Crystal record: MgTiPtIr (F-43m)

This crystal was modelled from MgTiPtPd (F-43m) by replacing Pd by Ir.

How was it computed?
Structure relaxed by r2SCAN in our DFT code. Relaxed separately: the hybrid HSE06 (our DFT code).

Computing times, on virtual CPUs of a shared AMD EPYC server
Method | k-points | One run
r2SCAN (our DFT code) | 10×10×10 | 29 s on 1 CPU
r2SCAN+SOC (our DFT code) | 10×10×10 | 48 s on 1 CPU
HSE06 (our DFT code) | 8×8×8 | 57 s on 2 CPUs
HSE12s (our DFT code) | 8×8×8 | 68 s on 2 CPUs
One run is the wall time to compute the 4-atom cell from scratch, at fixed geometry with those k-points, plus any analysis of its bands, orbitals and charges, which differs between methods.

A machine-learned potential finds that this structure, once disturbed, distorts and gains at least 33 meV per atom. The plasma energy is the unscreened one, from the bands' slopes on the Fermi surface, which was sampled on a fine grid of its own, and not on the k-mesh. It is not the plasmon's energy, which is shifted by transitions between bands. Among metals that have been measured, Drude fits to optical data mostly come within 10% of such values for simple and noble metals. They are up to about 40% lower for transition metals and their compounds, and lower still for strongly correlated ones. Spin-orbit coupling can matter with Ir and Pt: in tests on metals with 5d elements, it lowered the plasma energy by 5% typically and 17% at most. The product ρλ of resistivity and mean free path follows from the Fermi surface alone, which was sampled on a fine grid of its own, and not on the k-mesh. It assumes one mean free path λ for all electrons, and gives neither ρ nor λ by itself. The smaller it is, the less resistivity a thin film's or wire's surfaces add. As a guide to real films it is rough: among metals that have been measured, fits to resistivity against thickness match it for some, and are larger for most, at times tenfold. Spin-orbit coupling can matter with Ir and Pt: in tests on W and Pt, it raised ρλ by 10 to 25%. HSE06 tends to make a metal's bands too wide and its moments too large, so a GGA is often nearer to measurement.

What does the calculation predict?
Property | Method and value
Formation energy (eV/atom) | r2SCAN gives −0.841, HSE06 gives −0.893
Volume per atom (Å³) | r2SCAN gives 15.11, HSE06 gives 14.99
Drude plasma energy (mean over directions), in eV | r2SCAN gives 5.03
Resistivity times mean free path, ρλ (mean over directions), in 10⁻¹⁶ Ω m² | r2SCAN gives 9.7

It has no band gap in r2SCAN, and the states at the Fermi level are mainly Ti d, Ir d and Pt d. It has none in HSE06 or HSE12s either. Local-orbital rev-vdW-DF2 in the program CP2K has no result, as it failed a test of convergence.

What is known of its stability?
At 0 K, PBEsol in our DFT code finds it unstable against strain, though the hybrid HSE12s in our DFT code finds no imaginary vibration at the zone centre.

Where are the atoms?
The crystal is cubic (F-43m). Its primitive cell in fractional coordinates:
a, b, c = 4.405, 4.405, 4.405 Å; α, β, γ = 60°, 60°, 60°
Mg 0 0 0
Ti 0.5 0.5 0.5
Ir 0.75 0.75 0.75
Pt 0.25 0.25 0.25